Relaxed structures: C20H8Cl4N2

Hydrostatic pressure was applied to C20H8Cl4N2. The atoms and the lattice relaxed at each pressure.

C20H8Cl4N2 (P21/c), relaxed in r2SCAN+D3(BJ) (doubtful: two programs disagree under rVV10):
{"group": "P2_1/c", "cell": {"a": 3.885, "b": 12.049, "c": 17.045, "beta": 97.79}, "sites": [["C", "4e", 0.0396, 0.1098, 0.8281], ["C", "4e", 0.0678, 0.7391, 0.5392], ["C", "4e", 0.1192, 0.1372, 0.9698], ["C", "4e", 0.1208, 0.6946, 0.9749], ["C", "4e", 0.1482, 0.7052, 0.6835], ["C", "4e", 0.1711, 0.0748, 0.9058], ["C", "4e", 0.2087, 0.7263, 0.1188], ["C", "4e", 0.3116, 0.5944, 0.9853], ["C", "4e", 0.3966, 0.6279, 0.1296], ["C", "4e", 0.4554, 0.5604, 0.065], ["Cl", "4e", 0.0444, 0.2338, 0.6199], ["Cl", "4e", 0.4343, 0.085, 0.2769], ["H", "4e", 0.0882, 0.0607, 0.7777], ["H", "4e", 0.2193, 0.1106, 0.029], ["H", "4e", 0.2537, 0.7305, 0.7426], ["H", "4e", 0.3146, 0.5024, 0.414], ["N", "4e", 0.3602, 0.5327, 0.9229]]}

C20H8Cl4N2 (P21/c), relaxed in rVV10 (doubtful: two programs disagree under rVV10):
{"group": "P2_1/c", "cell": {"a": 3.88, "b": 12.059, "c": 16.973, "beta": 98.19}, "sites": [["C", "4e", 0.0433, 0.1074, 0.8271], ["C", "4e", 0.0635, 0.7376, 0.539], ["C", "4e", 0.1164, 0.6954, 0.9742], ["C", "4e", 0.124, 0.1351, 0.9704], ["C", "4e", 0.1457, 0.7035, 0.6849], ["C", "4e", 0.1753, 0.0721, 0.9058], ["C", "4e", 0.2059, 0.7276, 0.1196], ["C", "4e", 0.3091, 0.5949, 0.9849], ["C", "4e", 0.395, 0.6286, 0.1307], ["C", "4e", 0.4545, 0.5607, 0.0656], ["Cl", "4e", 0.0525, 0.2349, 0.6221], ["Cl", "4e", 0.4336, 0.0855, 0.2742], ["H", "4e", 0.0919, 0.0579, 0.7763], ["H", "4e", 0.224, 0.108, 0.0304], ["H", "4e", 0.2522, 0.7288, 0.7449], ["H", "4e", 0.3183, 0.5059, 0.4142], ["N", "4e", 0.3581, 0.5328, 0.9217]]}

C20H8Cl4N2 (P21/c), at 1 GPa, relaxed in r2SCAN+D3(BJ):
{"group": "P2_1/c", "cell": {"a": 3.738, "b": 11.927, "c": 16.781, "beta": 97.61}, "sites": [["C", "4e", 0.047, 0.107, 0.8225], ["C", "4e", 0.0659, 0.7344, 0.5416], ["C", "4e", 0.1172, 0.6988, 0.9759], ["C", "4e", 0.1222, 0.1305, 0.9666], ["C", "4e", 0.1478, 0.7033, 0.6882], ["C", "4e", 0.1769, 0.0689, 0.901], ["C", "4e", 0.2102, 0.729, 0.1219], ["C", "4e", 0.3096, 0.5965, 0.9857], ["C", "4e", 0.4013, 0.629, 0.132], ["C", "4e", 0.458, 0.5608, 0.0662], ["Cl", "4e", 0.0541, 0.24, 0.6197], ["Cl", "4e", 0.4231, 0.0853, 0.2735], ["H", "4e", 0.1011, 0.0594, 0.7708], ["H", "4e", 0.2211, 0.1018, 0.0265], ["H", "4e", 0.2558, 0.7303, 0.7479], ["H", "4e", 0.3213, 0.5099, 0.4083], ["N", "4e", 0.3554, 0.5342, 0.922]]}

C20H8Cl4N2 (P21/c), at 1 GPa, relaxed in rVV10:
{"group": "P2_1/c", "cell": {"a": 3.758, "b": 11.914, "c": 16.775, "beta": 98.01}, "sites": [["C", "4e", 0.0523, 0.1051, 0.8218], ["C", "4e", 0.0604, 0.7333, 0.5415], ["C", "4e", 0.1121, 0.6995, 0.9755], ["C", "4e", 0.1288, 0.1288, 0.9669], ["C", "4e", 0.1437, 0.702, 0.6892], ["C", "4e", 0.1828, 0.0666, 0.9009], ["C", "4e", 0.206, 0.73, 0.1225], ["C", "4e", 0.3068, 0.5969, 0.9854], ["C", "4e", 0.3989, 0.6295, 0.1327], ["C", "4e", 0.4568, 0.5611, 0.0667], ["Cl", "4e", 0.0621, 0.2411, 0.6213], ["Cl", "4e", 0.4225, 0.0856, 0.2715], ["H", "4e", 0.1066, 0.0571, 0.7698], ["H", "4e", 0.2278, 0.0996, 0.0273], ["H", "4e", 0.2523, 0.729, 0.7495], ["H", "4e", 0.3267, 0.513, 0.4083], ["N", "4e", 0.3534, 0.5344, 0.9211]]}

C20H8Cl4N2 (P21/c), at 2 GPa, relaxed in r2SCAN+D3(BJ):
{"group": "P2_1/c", "cell": {"a": 3.649, "b": 11.823, "c": 16.594, "beta": 97.55}, "sites": [["C", "4e", 0.0546, 0.106, 0.8179], ["C", "4e", 0.063, 0.7314, 0.5436], ["C", "4e", 0.1127, 0.7015, 0.9769], ["C", "4e", 0.1267, 0.1261, 0.9638], ["C", "4e", 0.147, 0.7027, 0.6919], ["C", "4e", 0.1834, 0.0654, 0.8968], ["C", "4e", 0.2109, 0.7306, 0.1243], ["C", "4e", 0.3072, 0.5979, 0.986], ["C", "4e", 0.4054, 0.6296, 0.1339], ["C", "4e", 0.4604, 0.561, 0.0671], ["Cl", "4e", 0.0646, 0.2442, 0.6192], ["Cl", "4e", 0.4127, 0.0855, 0.271], ["H", "4e", 0.1134, 0.0599, 0.7651], ["H", "4e", 0.2252, 0.0957, 0.0241], ["H", "4e", 0.2573, 0.7309, 0.752], ["H", "4e", 0.329, 0.5145, 0.4033], ["N", "4e", 0.3506, 0.5353, 0.9213]]}

C20H8Cl4N2 (P21/c), at 2 GPa, relaxed in rVV10:
{"group": "P2_1/c", "cell": {"a": 3.669, "b": 11.831, "c": 16.625, "beta": 97.99}, "sites": [["C", "4e", 0.0587, 0.1047, 0.8176], ["C", "4e", 0.059, 0.7305, 0.5434], ["C", "4e", 0.1092, 0.7022, 0.9766], ["C", "4e", 0.1312, 0.1247, 0.9642], ["C", "4e", 0.1435, 0.7019, 0.6925], ["C", "4e", 0.1875, 0.0636, 0.8969], ["C", "4e", 0.2074, 0.7312, 0.1247], ["C", "4e", 0.3051, 0.5982, 0.9858], ["C", "4e", 0.4031, 0.6298, 0.1343], ["C", "4e", 0.4591, 0.5611, 0.0675], ["Cl", "4e", 0.0701, 0.2454, 0.6206], ["Cl", "4e", 0.4125, 0.0854, 0.2695], ["H", "4e", 0.1179, 0.0584, 0.7646], ["H", "4e", 0.2294, 0.0938, 0.0248], ["H", "4e", 0.2538, 0.7303, 0.7531], ["H", "4e", 0.3322, 0.5171, 0.4035], ["N", "4e", 0.3492, 0.5356, 0.9206]]}

C20H8Cl4N2 (P21/c), at 3 GPa, relaxed in r2SCAN+D3(BJ):
{"group": "P2_1/c", "cell": {"a": 3.585, "b": 11.727, "c": 16.453, "beta": 97.55}, "sites": [["C", "4e", 0.0599, 0.729, 0.5453], ["C", "4e", 0.0618, 0.1055, 0.8141], ["C", "4e", 0.1086, 0.7038, 0.9778], ["C", "4e", 0.1316, 0.1226, 0.9613], ["C", "4e", 0.1461, 0.7024, 0.695], ["C", "4e", 0.1901, 0.0627, 0.8932], ["C", "4e", 0.2112, 0.7318, 0.1263], ["C", "4e", 0.3049, 0.599, 0.9864], ["C", "4e", 0.4088, 0.63, 0.1353], ["C", "4e", 0.4623, 0.5611, 0.0679], ["Cl", "4e", 0.074, 0.2477, 0.6186], ["Cl", "4e", 0.4036, 0.0857, 0.2691], ["H", "4e", 0.1246, 0.0609, 0.7604], ["H", "4e", 0.2303, 0.0907, 0.0218], ["H", "4e", 0.2585, 0.7317, 0.7552], ["H", "4e", 0.3371, 0.5181, 0.3989], ["N", "4e", 0.3463, 0.5362, 0.9208]]}

C20H8Cl4N2 (P21/c), at 3 GPa, relaxed in rVV10:
{"group": "P2_1/c", "cell": {"a": 3.604, "b": 11.754, "c": 16.5, "beta": 97.95}, "sites": [["C", "4e", 0.057, 0.7283, 0.5451], ["C", "4e", 0.0647, 0.1044, 0.8141], ["C", "4e", 0.1059, 0.7042, 0.9775], ["C", "4e", 0.1347, 0.1216, 0.9619], ["C", "4e", 0.1433, 0.7018, 0.6953], ["C", "4e", 0.1928, 0.0613, 0.8936], ["C", "4e", 0.2083, 0.7322, 0.1265], ["C", "4e", 0.3034, 0.5993, 0.9862], ["C", "4e", 0.4066, 0.6301, 0.1356], ["C", "4e", 0.461, 0.5612, 0.0681], ["Cl", "4e", 0.0781, 0.2486, 0.6199], ["Cl", "4e", 0.4038, 0.0855, 0.2679], ["H", "4e", 0.1277, 0.0597, 0.7603], ["H", "4e", 0.233, 0.0893, 0.0227], ["H", "4e", 0.2553, 0.7312, 0.756], ["H", "4e", 0.3388, 0.5201, 0.3994], ["N", "4e", 0.3454, 0.5365, 0.9202]]}

C20H8Cl4N2 (P21/c), at 4 GPa, relaxed in r2SCAN+D3(BJ):
{"group": "P2_1/c", "cell": {"a": 3.534, "b": 11.642, "c": 16.339, "beta": 97.55}, "sites": [["C", "4e", 0.057, 0.727, 0.5468], ["C", "4e", 0.0682, 0.1052, 0.8109], ["C", "4e", 0.1048, 0.7056, 0.9786], ["C", "4e", 0.1365, 0.1197, 0.9593], ["C", "4e", 0.1454, 0.7021, 0.6975], ["C", "4e", 0.1965, 0.0605, 0.8902], ["C", "4e", 0.2115, 0.7328, 0.1279], ["C", "4e", 0.303, 0.5999, 0.9867], ["C", "4e", 0.4118, 0.6304, 0.1365], ["C", "4e", 0.4639, 0.5612, 0.0685], ["Cl", "4e", 0.082, 0.2494, 0.118], ["Cl", "4e", 0.3954, 0.086, 0.2676], ["H", "4e", 0.1342, 0.0619, 0.7564], ["H", "4e", 0.2358, 0.0866, 0.0199], ["H", "4e", 0.2598, 0.7323, 0.7579], ["H", "4e", 0.3451, 0.5209, 0.3952], ["N", "4e", 0.3428, 0.537, 0.9204]]}

C20H8Cl4N2 (P21/c), at 4 GPa, relaxed in rVV10:
{"group": "P2_1/c", "cell": {"a": 3.555, "b": 11.67, "c": 16.399, "beta": 97.9}, "sites": [["C", "4e", 0.0542, 0.7263, 0.5465], ["C", "4e", 0.0709, 0.1041, 0.811], ["C", "4e", 0.1024, 0.7061, 0.9783], ["C", "4e", 0.1397, 0.1187, 0.9598], ["C", "4e", 0.1427, 0.7015, 0.6977], ["C", "4e", 0.1993, 0.0592, 0.8906], ["C", "4e", 0.2085, 0.7332, 0.128], ["C", "4e", 0.3016, 0.6002, 0.9865], ["C", "4e", 0.4095, 0.6305, 0.1366], ["C", "4e", 0.4625, 0.5613, 0.0686], ["Cl", "4e", 0.0856, 0.2485, 0.1192], ["Cl", "4e", 0.3958, 0.0858, 0.2666], ["H", "4e", 0.137, 0.0606, 0.7565], ["H", "4e", 0.2391, 0.0855, 0.0207], ["H", "4e", 0.2568, 0.7317, 0.7585], ["H", "4e", 0.3472, 0.5228, 0.3958], ["N", "4e", 0.3421, 0.5373, 0.9198]]}
